Relaxed structures: GaAl2P2Sb

One point defect at a time was put into GaAl2P2Sb: P-on-Sb antisite; Ga interstitial. The perfect cell has 54 atoms. Its lattice was held, and the atoms relaxed.

GaAl2P2Sb (Cm), relaxed in r2SCAN:
{"group": "Cm", "cell": {"a": 13.337, "b": 4.024, "c": 5.7, "beta": 115.21}, "sites": [["Al", "2a", 0.1799, 0.5, 0.6987], ["Al", "2a", 0.4995, 0.5, 0.962], ["Ga", "2a", 0.3207, 0, 0.3374], ["P", "2a", 0.1698, 0, 0.9194], ["P", "2a", 0.3301, 0.5, 0.5795], ["Sb", "2a", 0.5, 0, 0.2531]]}

GaAl2P2Sb (Cm), relaxed in r2SCAN+D3(BJ):
{"group": "Cm", "cell": {"a": 13.279, "b": 4.008, "c": 5.668, "beta": 115.2}, "sites": [["Al", "2a", 0.0005, 0, 0.0383], ["Al", "2a", 0.32, 0, 0.301], ["Ga", "2a", 0.1793, 0.5, 0.6625], ["P", "2a", 0.1699, 0, 0.4208], ["P", "2a", 0.3302, 0.5, 0.0807], ["Sb", "2a", 0, 0.5, 0.7467]]}

A neutral P-on-Sb antisite in GaAl2P2Sb (Cm), 54-atom cell, relaxed in r2SCAN:
54
Lattice="0 12.0721 0 1.8076 6.036 10.2995 9.1113 -6.036 -5.1627" pbc="T T T"
Sb 8.497 -4.024 -3.855
Sb 8.497 0 -3.855
Sb 8.499 4.024 -3.863
P 5.401 -2.012 -2.188
P 5.429 2.013 -2.174
P 5.429 6.035 -2.174
Ga 3.052 -2.012 -1.715
Ga 3.129 2.016 -1.57
Ga 3.129 6.032 -1.57
P 9.176 -2.012 -0.406
P 2.46 -0.012 -0.448
P 9.145 2.012 -0.427
P 2.466 4.024 -0.411
P 9.145 6.036 -0.427
P 2.46 8.06 -0.448
Al 6.776 -2.012 -0.201
Al 6.777 2.02 -0.207
Al 6.777 6.028 -0.207
Sb 6.063 0.005 1.286
Sb 6.061 4.024 1.299
Sb 6.063 8.043 1.286
Al 10.313 -2.012 1.701
Al 10.127 2.015 1.737
Al 10.127 6.033 1.737
Al 3.453 8.046 1.739
Al 3.453 12.074 1.739
Al 3.446 4.024 1.754
P 9.698 -0.014 2.956
P 3.009 2.028 3.024
P 9.665 4.024 2.98
P 3.009 6.02 3.024
P 9.698 8.062 2.956
P 2.995 10.06 2.974
Ga 7.368 4.024 3.588
Ga 0.704 6.032 3.585
Ga 7.372 8.051 3.566
Ga 0.697 10.06 3.583
Ga 7.372 12.069 3.566
Ga 0.704 14.088 3.585
P 6.672 2.027 4.741
P 6.672 6.021 4.741
P 6.71 10.06 4.723
Al 4.341 10.06 4.941
Al 4.286 2.15 5.071
Al 4.286 5.898 5.071
P 3.635 4.024 6.437
Sb 3.628 8.029 6.447
Sb 3.628 12.092 6.447
Al 7.691 6.035 6.881
Al 7.694 10.06 6.884
Al 7.691 14.085 6.881
Al 1.904 6.043 10.103
Al 1.904 10.06 10.108
Al 1.904 14.078 10.103

A neutral P-on-Sb antisite in GaAl2P2Sb (Cm), 54-atom cell, relaxed in PBEsol:
54
Lattice="0 12.0362 0 1.8114 6.0181 10.2697 9.0878 -6.0181 -5.1403" pbc="T T T"
Sb 8.475 -4.009 -3.831
Sb 8.475 -0.003 -3.831
Sb 8.475 4.012 -3.844
P 5.388 -2.006 -2.178
P 5.415 2.006 -2.164
P 5.415 6.018 -2.164
Ga 3.047 -2.006 -1.703
Ga 3.123 2.012 -1.558
Ga 3.123 6.012 -1.558
P 2.454 -0.011 -0.452
P 2.454 8.035 -0.452
P 9.153 -2.006 -0.402
P 9.129 2.005 -0.422
P 2.46 4.012 -0.411
P 9.129 6.019 -0.422
Al 6.761 -2.006 -0.199
Al 6.765 2.014 -0.205
Al 6.765 6.01 -0.205
Sb 6.048 0.006 1.288
Sb 6.046 4.012 1.305
Sb 6.048 8.019 1.288
Al 10.288 -2.006 1.7
Al 10.102 2.01 1.74
Al 3.435 4.012 1.75
Al 10.102 6.014 1.74
Al 3.443 8.022 1.731
Al 3.443 12.038 1.731
P 9.681 -0.016 2.956
P 3.008 2.019 3.018
P 9.648 4.012 2.98
P 3.008 6.006 3.018
P 9.681 8.04 2.956
P 2.99 10.03 2.967
Ga 7.358 4.012 3.586
Ga 0.709 6.012 3.578
Ga 7.361 8.027 3.56
Ga 0.7 10.03 3.575
Ga 7.361 12.033 3.56
Ga 0.709 14.048 3.578
P 6.661 2.02 4.727
P 6.661 6.004 4.727
P 6.702 10.03 4.71
Al 4.338 10.03 4.927
Al 4.281 2.144 5.061
Al 4.281 5.88 5.061
P 3.631 4.012 6.431
Sb 3.623 8.006 6.435
Sb 3.623 12.054 6.435
Al 7.678 6.016 6.864
Al 7.679 10.03 6.868
Al 7.678 14.044 6.864
Al 1.909 6.028 10.073
Al 1.91 10.03 10.077
Al 1.909 14.032 10.073

A neutral P-on-Sb antisite in GaAl2P2Sb (Cm), 54-atom cell, relaxed in r2SCAN+D3(BJ):
54
Lattice="0 12.0246 0 1.806 6.0123 10.2465 9.0646 -6.0123 -5.1294" pbc="T T T"
Sb 8.453 -4.007 -3.827
Sb 8.453 -0.001 -3.827
Sb 8.454 4.008 -3.837
P 5.375 -2.004 -2.174
P 5.403 2.004 -2.161
P 5.403 6.012 -2.161
Ga 3.037 -2.004 -1.704
Ga 3.113 2.009 -1.559
Ga 3.113 6.007 -1.559
P 9.131 -2.004 -0.399
P 2.449 -0.012 -0.448
P 9.103 2.004 -0.42
P 2.454 4.008 -0.408
P 9.103 6.013 -0.42
P 2.449 8.029 -0.448
Al 6.743 -2.004 -0.195
Al 6.744 2.012 -0.201
Al 6.744 6.005 -0.201
Sb 6.033 0.005 1.284
Sb 6.031 4.008 1.298
Sb 6.033 8.011 1.284
Al 10.264 -2.004 1.698
Al 10.079 2.007 1.736
Al 3.429 4.008 1.748
Al 10.079 6.009 1.736
Al 3.436 8.014 1.73
Al 3.436 12.027 1.73
P 9.657 -0.016 2.946
P 9.657 8.032 2.946
P 3.001 2.018 3.01
P 9.625 4.008 2.97
P 3.001 5.998 3.01
P 2.985 10.021 2.96
Ga 7.337 4.008 3.574
Ga 0.705 6.007 3.567
Ga 7.341 8.019 3.552
Ga 0.697 10.021 3.564
Ga 7.341 12.022 3.552
Ga 0.705 14.034 3.567
P 6.642 2.019 4.718
P 6.642 5.998 4.718
P 6.682 10.021 4.701
Al 4.324 10.021 4.921
Al 4.268 2.143 5.05
Al 4.268 5.873 5.05
P 3.62 4.008 6.412
Sb 3.614 7.996 6.417
Sb 3.614 12.045 6.417
Al 7.658 6.01 6.85
Al 7.658 14.031 6.85
Al 7.66 10.021 6.854
Al 1.901 6.02 10.053
Al 1.902 10.021 10.057
Al 1.901 14.021 10.053

A neutral Ga interstitial in GaAl2P2Sb (Cm), 54-atom cell, relaxed in r2SCAN:
55
Lattice="0 12.0721 0 1.8076 6.036 10.2995 9.1113 -6.036 -5.1627" pbc="T T T"
Sb 8.483 -4.014 -3.845
Sb 8.483 -0.01 -3.845
Sb 8.499 4.024 -3.847
P 5.444 -2.012 -2.163
P 5.411 2.016 -2.18
P 5.411 6.032 -2.18
Ga 3.021 10.06 -1.685
Ga 3.108 2.042 -1.576
Ga 3.108 6.006 -1.576
P 9.224 -2.012 -0.428
P 2.443 0.048 -0.443
P 9.141 2 -0.425
P 2.455 4.024 -0.419
P 9.141 6.048 -0.425
P 2.443 8 -0.443
Al 6.913 -2.012 -0.217
Al 6.781 2.037 -0.246
Al 6.781 6.011 -0.246
Ga 4.4 10.06 0.484
Sb 6.12 0.064 1.337
Sb 6.069 4.024 1.292
Sb 6.12 7.984 1.337
Al 10.117 2.011 1.737
Al 3.456 4.024 1.724
Al 10.117 6.037 1.737
Al 3.4 7.972 1.766
Al 10.114 10.06 1.766
Al 3.4 12.148 1.766
P 9.686 0.002 2.989
P 2.997 2.05 2.998
P 9.679 4.024 2.974
P 2.997 5.998 2.998
P 9.686 8.046 2.989
P 2.989 10.06 2.989
Ga 7.385 4.024 3.581
Ga 0.699 6.048 3.58
Ga 7.408 8.045 3.641
Ga 0.688 10.06 3.609
Ga 7.408 12.075 3.641
Ga 0.699 14.072 3.58
P 6.717 2.022 4.741
P 6.717 6.026 4.741
P 6.707 10.06 4.736
Al 4.358 1.993 4.945
Al 4.358 6.055 4.945
Al 4.338 10.06 4.955
Sb 3.575 4.024 6.353
Sb 3.618 8.05 6.439
Sb 3.618 12.07 6.439
Al 7.685 6.037 6.901
Al 7.689 10.06 6.891
Al 7.685 14.083 6.901
Al 1.898 6.049 10.131
Al 1.898 10.06 10.114
Al 1.898 14.072 10.131

A neutral Ga interstitial in GaAl2P2Sb (Cm), 54-atom cell, relaxed in PBEsol:
55
Lattice="0 12.0362 0 1.8114 6.0181 10.2697 9.0878 -6.0181 -5.1403" pbc="T T T"
Sb 8.461 -4.003 -3.819
Sb 8.461 -0.009 -3.819
Sb 8.475 4.012 -3.824
P 5.396 2.01 -2.167
P 5.396 6.014 -2.167
P 5.412 -2.006 -2.134
Ga 3.104 2.031 -1.563
Ga 3.104 5.993 -1.563
P 9.207 -2.006 -0.424
P 2.454 0.03 -0.446
P 9.129 1.997 -0.421
P 2.453 4.012 -0.42
P 9.129 6.027 -0.421
P 2.454 7.995 -0.446
Al 6.898 -2.006 -0.201
Al 6.771 2.028 -0.241
Al 6.771 5.996 -0.241
Ga 4.359 10.03 0.457
Sb 6.104 0.063 1.347
Sb 6.064 4.012 1.299
Sb 6.104 7.961 1.347
Al 10.095 2.005 1.739
Al 3.452 4.012 1.717
Al 10.095 6.019 1.739
Al 3.394 7.938 1.769
Al 10.071 10.03 1.774
Al 3.394 12.122 1.769
P 9.668 0.005 2.992
P 2.988 2.052 2.993
P 9.662 4.012 2.974
P 2.988 5.973 2.993
P 9.668 8.019 2.992
P 2.992 10.03 2.972
Ga 7.377 4.012 3.58
Ga 0.7 6.031 3.574
Ga 7.399 8.021 3.642
Ga 0.698 10.03 3.594
Ga 7.399 12.039 3.642
Ga 0.7 14.029 3.574
P 6.715 2.018 4.732
P 6.715 6.006 4.732
P 6.699 10.03 4.727
Al 4.361 1.975 4.923
Al 4.361 6.049 4.923
Al 4.336 10.03 4.938
Sb 3.541 4.012 6.295
Sb 3.616 8.027 6.43
Sb 3.616 12.033 6.43
Al 7.668 6.017 6.898
Al 7.672 10.03 6.88
Al 7.668 14.043 6.898
Ga 4.796 16.048 8.54
Al 1.912 6.029 10.102
Al 1.906 10.03 10.086
Al 1.912 14.032 10.102

A neutral Ga interstitial in GaAl2P2Sb (Cm), 54-atom cell, relaxed in r2SCAN+D3(BJ):
55
Lattice="0 12.0246 0 1.806 6.0123 10.2465 9.0646 -6.0123 -5.1294" pbc="T T T"
Sb 8.437 -3.999 -3.815
Sb 8.437 -0.009 -3.815
Sb 8.454 4.008 -3.821
P 5.382 2.008 -2.164
P 5.382 6.008 -2.164
P 5.409 -2.004 -2.141
Ga 2.99 10.021 -1.689
Ga 3.092 2.033 -1.563
Ga 3.092 5.983 -1.563
P 9.186 -2.004 -0.423
P 2.435 0.044 -0.442
P 9.1 1.994 -0.418
P 2.444 4.008 -0.416
P 9.1 6.022 -0.418
P 2.435 7.972 -0.442
Al 6.886 -2.004 -0.21
Al 6.75 2.028 -0.239
Al 6.75 5.988 -0.239
Ga 4.38 10.021 0.465
Sb 6.095 0.062 1.339
Sb 6.043 4.008 1.293
Sb 6.095 7.954 1.339
Al 10.069 2.004 1.736
Al 3.441 4.008 1.716
Al 10.069 6.013 1.736
Al 3.388 7.944 1.758
Al 10.061 10.021 1.765
Al 3.388 12.097 1.758
P 9.642 0.003 2.98
P 2.986 2.04 2.979
P 9.636 4.008 2.966
P 2.986 5.976 2.979
P 9.642 8.014 2.98
P 2.976 10.021 2.977
Ga 7.354 4.008 3.572
Ga 0.701 6.026 3.561
Ga 7.377 8.012 3.632
Ga 0.687 10.021 3.588
Ga 7.377 12.029 3.632
Ga 0.701 14.015 3.561
P 6.692 2.015 4.722
P 6.692 6.001 4.722
P 6.679 10.021 4.716
Al 4.342 1.981 4.916
Al 4.342 6.035 4.916
Al 4.32 10.021 4.932
Sb 3.554 4.008 6.308
Sb 3.605 8.017 6.41
Sb 3.605 12.024 6.41
Al 7.649 6.013 6.877
Al 7.654 10.021 6.863
Al 7.649 14.028 6.877
Al 1.898 6.025 10.078
Al 1.896 10.021 10.064
Al 1.898 14.016 10.078
